Relaxed structures: Zr3CoNi2Al3

In Zr3CoNi2Al3, every Al atom was replaced by Si, Zn or Ga. Each began in the structure of Zr3CoNi2Al3, and the atoms and the lattice relaxed within its symmetry.

Zr3CoNi2Al3 (P-62m), relaxed in BEEF-vdW (VASP):
{"group": "P-62m", "cell": {"a": 6.858, "c": 3.552}, "sites": [["Al", "3g", 0, 0.7519, 0.5], ["Co", "1a", 0, 0, 0], ["Ni", "2d", "1/3", "2/3", 0.5], ["Zr", "3f", 0, 0.4082, 0]]}

Zr3CoNi2Al3 (P-62m), relaxed in HSE06 (our DFT code):
{"group": "P-62m", "cell": {"a": 6.833, "c": 3.485}, "sites": [["Al", "3g", 0, 0.7537, 0.5], ["Co", "1a", 0, 0, 0], ["Ni", "2d", "1/3", "2/3", 0.5], ["Zr", "3f", 0, 0.4097, 0]]}

Zr3CoNi2Si3 (P-62m), relaxed in PBEsol (our DFT code):
{"group": "P-62m", "cell": {"a": 6.345, "c": 3.726}, "sites": [["Co", "1a", 0, 0, 0], ["Ni", "2d", "1/3", "2/3", 0.5], ["Si", "3g", 0, 0.7512, 0.5], ["Zr", "3f", 0, 0.4072, 0]]}

Zr3CoNi2Si3 (P-62m), relaxed in BEEF-vdW (VASP):
{"group": "P-62m", "cell": {"a": 6.421, "c": 3.763}, "sites": [["Co", "1a", 0, 0, 0], ["Ni", "2d", "1/3", "2/3", 0.5], ["Si", "3g", 0, 0.7517, 0.5], ["Zr", "3f", 0, 0.4066, 0]]}

Zr3CoNi2Si3 (P-62m), relaxed in HSE06 (our DFT code):
{"group": "P-62m", "cell": {"a": 6.392, "c": 3.708}, "sites": [["Co", "1a", 0, 0, 0], ["Ni", "2d", "1/3", "2/3", 0.5], ["Si", "3g", 0, 0.7515, 0.5], ["Zr", "3f", 0, 0.4054, 0]]}

Zr3CoNi2Zn3 (P-62m), spin-polarized, relaxed in PBEsol (our DFT code):
{"group": "P-62m", "cell": {"a": 6.828, "c": 3.35}, "sites": [["Co", "1a", 0, 0, 0], ["Ni", "2d", "1/3", "2/3", 0.5], ["Zn", "3g", 0, 0.7375, 0.5], ["Zr", "3f", 0, 0.3984, 0]]}

Zr3CoNi2Zn3 (P-62m), spin-polarized, relaxed in BEEF-vdW (VASP):
{"group": "P-62m", "cell": {"a": 6.986, "c": 3.382}, "sites": [["Co", "1a", 0, 0, 0], ["Ni", "2d", "1/3", "2/3", 0.5], ["Zn", "3g", 0, 0.7356, 0.5], ["Zr", "3f", 0, 0.3973, 0]]}

Zr3CoNi2Zn3 (P-62m), spin-polarized, relaxed in HSE06 (our DFT code):
{"group": "P-62m", "cell": {"a": 6.932, "c": 3.387}, "sites": [["Co", "1a", 0, 0, 0], ["Ni", "2d", "1/3", "2/3", 0.5], ["Zn", "3g", 0, 0.7379, 0.5], ["Zr", "3f", 0, 0.4053, 0]]}

Zr3CoNi2Ga3 (P-62m), relaxed in PBEsol (our DFT code):
{"group": "P-62m", "cell": {"a": 6.815, "c": 3.401}, "sites": [["Co", "1a", 0, 0, 0], ["Ga", "3g", 0, 0.7389, 0.5], ["Ni", "2d", "1/3", "2/3", 0.5], ["Zr", "3f", 0, 0.3994, 0]]}

Zr3CoNi2Ga3 (P-62m), relaxed in BEEF-vdW (VASP):
{"group": "P-62m", "cell": {"a": 6.949, "c": 3.425}, "sites": [["Co", "1a", 0, 0, 0], ["Ga", "3g", 0, 0.7369, 0.5], ["Ni", "2d", "1/3", "2/3", 0.5], ["Zr", "3f", 0, 0.3974, 0]]}

Zr3CoNi2Ga3 (P-62m), relaxed in HSE06 (our DFT code):
{"group": "P-62m", "cell": {"a": 6.903, "c": 3.367}, "sites": [["Co", "1a", 0, 0, 0], ["Ga", "3g", 0, 0.738, 0.5], ["Ni", "2d", "1/3", "2/3", 0.5], ["Zr", "3f", 0, 0.3956, 0]]}

Zr3CoNi2Ga3 (P-62m), held on the lattice of Zr3CoNi2Al3, relaxed in r2SCAN (our DFT code):
{"group": "P-62m", "cell": {"a": 6.821, "c": 3.521}, "sites": [["Co", "1a", 0, 0, 0], ["Ga", "3g", 0, 0.7421, 0.5], ["Ni", "2d", "1/3", "2/3", 0.5], ["Zr", "3f", 0, 0.402, 0]]}

Zr3CoNi2Ga3 (P-62m), held on the lattice of Zr3CoNi2Al3, relaxed in PBEsol (our DFT code):
{"group": "P-62m", "cell": {"a": 6.779, "c": 3.504}, "sites": [["Co", "1a", 0, 0, 0], ["Ga", "3g", 0, 0.7418, 0.5], ["Ni", "2d", "1/3", "2/3", 0.5], ["Zr", "3f", 0, 0.4022, 0]]}

Zr3CoNi2Ga3 (P-62m), held on the lattice of Zr3CoNi2Al3, relaxed in BEEF-vdW (VASP):
{"group": "P-62m", "cell": {"a": 6.858, "c": 3.551}, "sites": [["Co", "1a", 0, 0, 0], ["Ga", "3g", 0, 0.7412, 0.5], ["Ni", "2d", "1/3", "2/3", 0.5], ["Zr", "3f", 0, 0.4018, 0]]}

Zr3CoNi2Ga3 (P-62m), held on the lattice of Zr3CoNi2Al3, relaxed in HSE06 (our DFT code):
{"group": "P-62m", "cell": {"a": 6.834, "c": 3.485}, "sites": [["Co", "1a", 0, 0, 0], ["Ga", "3g", 0, 0.7421, 0.5], ["Ni", "2d", "1/3", "2/3", 0.5], ["Zr", "3f", 0, 0.4014, 0]]}
